Relaxed structures: Ta2WMo3N4

Films of Ta2WMo3N4 with (110) faces were cut to different thicknesses. Each has the bulk's composition, and bare surfaces. The in-plane lattice was held at the bulk's, and all atoms relaxed.

Ta2WMo3N4 (P4mm), relaxed in PBEsol:
{"group": "P4mm", "cell": {"a": 3.006, "c": 12.454}, "sites": [["Mo", "1a", 0, 0, 0.0049], ["Mo", "1b", 0.5, 0.5, 0.1473], ["Mo", "1b", 0.5, 0.5, 0.4959], ["N", "1a", 0, 0, 0.1766], ["N", "1a", 0, 0, 0.8263], ["N", "1b", 0.5, 0.5, 0.3228], ["N", "1b", 0.5, 0.5, 0.6744], ["Ta", "1a", 0, 0, 0.647], ["Ta", "1b", 0.5, 0.5, 0.8532], ["W", "1a", 0, 0, 0.3516]]}

The (110) surface of Ta2WMo3N4 (P4mm), 4.2 Å film, relaxed in r2SCAN:
20
Lattice="12.5767 0 0 0 4.2633 0 0 0 15.1247" pbc="T T F"
N 4.228 0 6.273
N 8.272 0 6.34
N 2.047 2.132 6.274
N 10.589 2.132 6.308
Ta 2.09 0 6.597
Ta 4.182 2.132 6.598
Mo 6.257 0 6.743
Mo 10.415 0 6.67
Mo 0.015 2.132 6.734
W 8.501 2.132 6.672
Mo 0.015 0 8.39
Mo 6.257 2.132 8.382
Ta 4.182 0 8.527
W 8.501 0 8.452
Ta 2.09 2.132 8.528
Mo 10.415 2.132 8.454
N 10.589 0 8.816
N 8.272 2.132 8.785
N 2.047 0 8.851
N 4.228 2.132 8.852

The (110) surface of Ta2WMo3N4 (P4mm), 4.2 Å film, relaxed in PBEsol:
20
Lattice="12.4537 0 0 0 4.2507 0 0 0 15.1247" pbc="T T F"
N 4.179 0 6.33
N 2.035 2.125 6.324
N 10.471 2.125 6.328
N 8.212 0 6.354
Ta 2.059 0 6.573
Ta 4.151 2.125 6.574
Mo 6.211 0 6.735
Mo 10.326 0 6.666
Mo 0.005 2.125 6.727
W 8.393 2.125 6.66
Mo 0.005 0 8.398
Mo 6.211 2.125 8.389
W 8.393 0 8.465
Mo 10.326 2.125 8.459
Ta 4.151 0 8.55
Ta 2.059 2.125 8.552
N 2.035 0 8.801
N 10.471 0 8.797
N 4.179 2.125 8.795
N 8.212 2.125 8.77

The (110) surface of Ta2WMo3N4 (P4mm), 6.4 Å film, relaxed in r2SCAN:
30
Lattice="12.5767 0 0 0 4.2633 0 0 0 17.2494" pbc="T T F"
N 4.17 0 6.349
N 8.455 0 6.418
N 2.115 2.132 6.363
N 10.408 2.132 6.389
Ta 2.009 0 6.582
Mo 6.335 0 6.555
Mo 10.724 0 6.624
Ta 4.282 2.132 6.579
W 8.153 2.132 6.631
Mo 12.52 2.132 6.568
N 2.221 0 8.625
Ta 4.491 0 8.625
W 8.123 0 8.625
N 10.312 0 8.625
Mo 12.508 0 8.625
Ta 1.797 2.132 8.625
N 4.07 2.132 8.625
Mo 6.343 2.132 8.625
N 8.561 2.132 8.625
Mo 10.746 2.132 8.625
Mo 10.724 0 10.625
W 8.153 2.132 10.618
Ta 2.009 0 10.668
Mo 6.335 0 10.694
Ta 4.282 2.132 10.67
Mo 12.52 2.132 10.681
N 8.455 0 10.832
N 4.17 0 10.9
N 2.115 2.132 10.887
N 10.408 2.132 10.861

The (110) surface of Ta2WMo3N4 (P4mm), 6.4 Å film, relaxed in PBEsol:
30
Lattice="12.4537 0 0 0 4.2507 0 0 0 17.2494" pbc="T T F"
N 4.17 0 6.336
N 2.047 2.125 6.343
N 8.368 0 6.403
N 10.313 2.125 6.357
Ta 2.029 0 6.584
Mo 6.279 0 6.579
Mo 10.571 0 6.619
Ta 4.191 2.125 6.583
W 8.133 2.125 6.63
Mo 12.388 2.125 6.581
N 2.185 0 8.625
Ta 4.422 0 8.625
W 8.066 0 8.625
N 10.243 0 8.625
Mo 12.388 0 8.625
Ta 1.795 2.125 8.625
N 4.04 2.125 8.625
Mo 6.271 2.125 8.625
N 8.468 2.125 8.625
Mo 10.628 2.125 8.625
Mo 10.571 0 10.63
W 8.133 2.125 10.62
Ta 2.029 0 10.666
Mo 6.279 0 10.67
Ta 4.191 2.125 10.666
Mo 12.388 2.125 10.668
N 8.368 0 10.847
N 4.17 0 10.914
N 2.047 2.125 10.906
N 10.313 2.125 10.892

The (110) surface of Ta2WMo3N4 (P4mm), 8.5 Å film, relaxed in r2SCAN:
40
Lattice="12.5767 0 0 0 4.2633 0 0 0 19.3741" pbc="T T F"
N 4.168 0 6.326
N 2.113 2.132 6.339
N 8.459 0 6.408
N 10.405 2.132 6.365
Ta 2.015 0 6.556
Mo 6.327 0 6.558
Mo 10.697 0 6.615
Ta 4.268 2.132 6.558
W 8.208 2.132 6.633
Mo 12.53 2.132 6.552
W 8.141 0 8.549
Mo 10.737 2.132 8.532
N 2.213 0 8.584
Ta 4.479 0 8.606
N 10.354 0 8.637
Mo 12.507 0 8.602
Ta 1.794 2.132 8.606
N 4.063 2.132 8.584
Mo 6.342 2.132 8.611
N 8.523 2.132 8.648
N 8.523 0 10.726
N 10.354 2.132 10.737
Ta 1.794 0 10.768
N 4.063 0 10.79
Mo 6.342 0 10.763
Mo 10.737 0 10.842
N 2.213 2.132 10.79
Ta 4.479 2.132 10.768
W 8.141 2.132 10.825
Mo 12.507 2.132 10.772
W 8.208 0 12.741
Ta 4.268 0 12.816
Mo 12.53 0 12.822
Ta 2.015 2.132 12.818
Mo 6.327 2.132 12.816
Mo 10.697 2.132 12.759
N 2.113 0 13.036
N 10.405 0 13.009
N 4.168 2.132 13.048
N 8.459 2.132 12.966

The (110) surface of Ta2WMo3N4 (P4mm), 8.5 Å film, relaxed in PBEsol:
40
Lattice="12.4537 0 0 0 4.2507 0 0 0 19.3741" pbc="T T F"
N 4.168 0 6.318
N 2.054 2.125 6.322
N 8.361 0 6.398
N 10.326 2.125 6.354
Ta 2.047 0 6.562
Mo 6.273 0 6.579
Mo 10.539 0 6.634
Ta 4.174 2.125 6.563
W 8.184 2.125 6.639
Mo 12.403 2.125 6.572
Mo 10.612 2.125 8.538
N 2.171 0 8.603
Ta 4.409 0 8.599
W 8.073 0 8.557
N 10.257 0 8.646
Mo 12.39 0 8.606
Ta 1.803 2.125 8.596
N 4.043 2.125 8.601
Mo 6.272 2.125 8.611
N 8.432 2.125 8.65
N 8.432 0 10.724
N 10.257 2.125 10.728
Ta 1.803 0 10.778
N 4.043 0 10.773
Mo 6.272 0 10.763
Mo 10.612 0 10.836
N 2.171 2.125 10.771
Ta 4.409 2.125 10.775
W 8.073 2.125 10.817
Mo 12.39 2.125 10.768
W 8.184 0 12.735
Mo 10.539 2.125 12.74
Ta 4.174 0 12.811
Mo 12.403 0 12.802
Ta 2.047 2.125 12.812
Mo 6.273 2.125 12.795
N 10.326 0 13.02
N 8.361 2.125 12.976
N 2.054 0 13.053
N 4.168 2.125 13.056
